Relaxed structures: Cu2InGaSe4

The Cu and Ga atoms of Cu2InGaSe4 were arranged in different patterns on the sites that they share. All patterns used one cell of 16 atoms with 6 of these sites, and the atoms and the lattice relaxed.

Cu2InGaSe4 (C2), relaxed in PBE (VASP):
{"group": "C2", "cell": {"a": 8.166, "b": 11.552, "c": 5.775, "beta": 134.99}, "sites": [["Cu", "2a", 0, 0.9999, 0], ["Cu", "2b", 0, 0.75, 0.5], ["Ga", "2a", 0, 0.5, 0], ["In", "2b", 0, 0.25, 0.5], ["Se", "4c", 0.2319, 0.8807, 0.9681], ["Se", "4c", 0.2361, 0.6193, 0.5043]]}

Cu2InGaSe4 (Fmm2), relaxed in PBE (VASP):
{"group": "Fmm2", "cell": {"a": 8.185, "b": 8.189, "c": 11.475}, "sites": [["Cu", "8b", 0.25, 0.25, 0], ["Ga", "4a", 0, 0, 0.2501], ["In", "4a", 0, 0, 0.75], ["Se", "8c", 0, 0.2364, 0.3851], ["Se", "8d", 0.2363, 0, 0.1149]]}

Cu2InGaSe4 (Ama2), relaxed in PBE (VASP):
{"group": "Ama2", "cell": {"a": 8.184, "b": 8.148, "c": 11.608}, "sites": [["Cu", "4a", 0, 0, 0.0061], ["Cu", "4b", 0.25, 0.2355, 0.2528], ["Ga", "4a", 0, 0, 0.4929], ["In", "4b", 0.25, 0.2754, 0.7486], ["Se", "4b", 0.25, 0.0216, 0.1119], ["Se", "4b", 0.25, 0.4863, 0.1257], ["Se", "8c", 0.0147, 0.257, 0.381]]}

Cu2InGaSe4 (Aem2), relaxed in PBE (VASP):
{"group": "Aem2", "cell": {"a": 8.164, "b": 8.189, "c": 11.587}, "sites": [["Cu", "4a", 0, 0, 0.4902], ["Cu", "4c", 0.2488, 0.25, 0.2491], ["Ga", "4b", 0.5, 0, 0.0108], ["In", "4c", 0.2335, 0.25, 0.7505], ["Se", "4c", 0.0213, 0.25, 0.3811], ["Se", "4c", 0.4877, 0.25, 0.3801], ["Se", "8d", 0.243, 0.0163, 0.1191]]}
